Relaxed structures: InB5N6

In InB5N6, every In atom was replaced by Sc or Ga. Each began in the structure of InB5N6, and the atoms and the lattice relaxed within its symmetry.

InB5N6 (P-62m), unstable to distortion according to a learned potential, relaxed in LDA (CP2K):
{"group": "P-62m", "cell": {"a": 4.621, "c": 6.346}, "sites": [["B", "2c", "1/3", "2/3", 0], ["B", "3g", 0, 0.6661, 0.5], ["In", "1a", 0, 0, 0], ["N", "3f", 0, 0.5834, 0], ["N", "3g", 0, 0.3322, 0.5]]}

ScB5N6 (P-62m), unstable to distortion according to a learned potential, relaxed in LDA (CP2K):
{"group": "P-62m", "cell": {"a": 4.593, "c": 6.001}, "sites": [["B", "2c", "1/3", "2/3", 0], ["B", "3g", 0, 0.6656, 0.5], ["N", "3f", 0, 0.5788, 0], ["N", "3g", 0, 0.331, 0.5], ["Sc", "1a", 0, 0, 0]]}

GaB5N6 (P-62m), unstable to distortion according to a learned potential, relaxed in LDA (CP2K):
{"group": "P-62m", "cell": {"a": 4.516, "c": 6.407}, "sites": [["B", "2c", "1/3", "2/3", 0], ["B", "3g", 0, 0.6663, 0.5], ["Ga", "1a", 0, 0, 0], ["N", "3f", 0, 0.6124, 0], ["N", "3g", 0, 0.3327, 0.5]]}

GaB5N6 (P-62m), held on the lattice of InB5N6, relaxed in r2SCAN+D3(BJ) (VASP):
{"group": "P-62m", "cell": {"a": 4.638, "c": 6.412}, "sites": [["B", "2c", "1/3", "2/3", 0], ["B", "3g", 0, 0.6663, 0.5], ["Ga", "1a", 0, 0, 0], ["N", "3f", 0, 0.6127, 0], ["N", "3g", 0, 0.3326, 0.5]]}

GaB5N6 (P-62m), held on the lattice of InB5N6, relaxed in rev-vdW-DF2 (Quantum ESPRESSO):
{"group": "P-62m", "cell": {"a": 4.658, "c": 6.416}, "sites": [["B", "2c", "1/3", "2/3", 0], ["B", "3g", 0, 0.6663, 0.5], ["Ga", "1a", 0, 0, 0], ["N", "3f", 0, 0.6124, 0], ["N", "3g", 0, 0.3326, 0.5]]}

GaB5N6 (P-62m), held on the lattice of InB5N6, relaxed in LDA (CP2K):
{"group": "P-62m", "cell": {"a": 4.621, "c": 6.346}, "sites": [["B", "2c", "1/3", "2/3", 0], ["B", "3g", 0, 0.6663, 0.5], ["Ga", "1a", 0, 0, 0], ["N", "3f", 0, 0.6127, 0], ["N", "3g", 0, 0.3326, 0.5]]}
